Computed properties of LaCdSbS (R-3m)

LaCdSbS was modelled from LaZnSbS (R-3m) by replacing Zn by Cd.

Method
VASP relaxed the cell in r2SCAN, with PBE PAW potentials (S, Cd, Sb, La), a 500 eV cutoff, Gaussian smearing of 0.1 eV. A copy was also relaxed with PBEsol (VASP) and the machine-learned potential MACE-MPA-0.

Computing times, on virtual CPUs of a shared Intel Xeon server
Method | k-points | One run
r2SCAN (VASP) | 10×10×10 | 6.3 min on 16 CPUs
PBEsol (VASP) | 10×10×10 | 2.9 min on 12 CPUs
MACE-MPA-0 | n/a | 10 s on 1 CPU
One run is the wall time to compute the 8-atom cell from scratch, at fixed geometry with those k-points, plus any analysis of its bands, orbitals and charges, which differs between methods.

Spin-orbit coupling is left out of the properties listed below, though the crystal holds Sb. The formation energy's elemental references include the S8 molecule.

Structure
data_LaCdSbS
_symmetry_space_group_name_H-M 'R-3m'
_symmetry_Int_Tables_number 166
_cell_length_a 4.736
_cell_length_b 4.736
_cell_length_c 35.754
_cell_angle_alpha 90
_cell_angle_beta 90
_cell_angle_gamma 120
loop_
_atom_site_label
_atom_site_fract_x
_atom_site_fract_y
_atom_site_fract_z
S1 0 0 0.1966
Cd1 0 0 0.3044
Sb1 0 0 0.3885
La1 0 0 0.1155

La has 4 S at 2.84 to 2.90 Å; Cd has 4 Sb at 2.89 to 3.01 Å.

Stability
At 0 K, MACE-MPA-0 finds no imaginary vibration in a supercell of 32 atoms.

Properties
Band gap (eV): r2SCAN gives 0.69, PBEsol gives 0.43
Formation energy (eV/atom): r2SCAN gives −1.380, PBEsol gives −1.166, MACE-MPA-0 gives −1.163
Volume per atom (Å³): r2SCAN gives 28.94, PBEsol gives 27.73, MACE-MPA-0 gives 28.96
Bulk modulus (GPa): MACE-MPA-0 gives 47
Harmonic-mean electron mass (m_e): r2SCAN gives 0.145, PBEsol gives 0.125
Harmonic-mean hole mass (m_e): r2SCAN gives 0.44, PBEsol gives 0.41

In r2SCAN the gap is direct; the valence edge is mainly Sb p; the conduction edge is mainly Cd s and Sb s.